Cubic CoAgCuAl from first principles

This crystal was derived from RuAgCuAl (F-43m; itself made from Cu3Al by substitution) by replacing Ru by Co.

How was it computed?
Structure relaxed by PBEsol in the program Quantum ESPRESSO. Relaxed separately: the machine-learned potential MACE-MPA-0 and optB86b-vdW (VASP).

Computing times, on virtual CPUs of a shared server
Method | k-points | One run
PBEsol (Quantum ESPRESSO) | 11×11×11 | 3.4 min on 2 CPUs
optB86b-vdW (VASP) | 11×11×11 | not given
MACE-MPA-0 | n/a | under 1 s on 1 CPU
One run is the wall time to compute the 4-atom cell from scratch, at fixed geometry with those k-points, plus any analysis of its bands, orbitals and charges, which differs between methods.

A machine-learned potential finds that this structure, once disturbed, distorts and gains at least 96 meV per atom. The density of states is a broadened average over interpolated bands, and can be 20% or more from the value at the Fermi level itself. Bulk CoAgCuAl was computed with parallel spins. At its relaxed geometry under PBEsol, one antiparallel start ends about 25 meV per magnetic atom lower, so the moment, gap and stability given are not the ground state's.

Where are the atoms?
The crystal is cubic (F-43m). Its primitive cell in fractional coordinates:
a, b, c = 4.196, 4.196, 4.196 Å; α, β, γ = 60°, 60°, 60°
Al 0 0 0
Cu 0.75 0.75 0.75
Co 0.5 0.5 0.5
Ag 0.25 0.25 0.25

What does the calculation predict?
Property | Method and value
Formation energy (eV/atom) | PBEsol gives 0.100, MACE-MPA-0 gives 0.108
Spin moment per atom (μB) | PBEsol gives 0.25, optB86b-vdW gives 0.18
Volume per atom (Å³) | PBEsol gives 13.06, MACE-MPA-0 gives 13.79, optB86b-vdW gives 13.31
Density of states at E_F (states/eV per atom) | PBEsol gives 0.91, optB86b-vdW gives 0.86

It has no band gap in PBEsol, and the states at the Fermi level are mainly Co d. In VASP, PBEsol gives a spin moment per atom of 0.18 μB and a density of states at E_F of 0.83 states/eV per atom.

What is known of its stability?
At 0 K, MACE-MPA-0 finds almost no stiffness against one strain. In PBEsol it is unstable against its elements.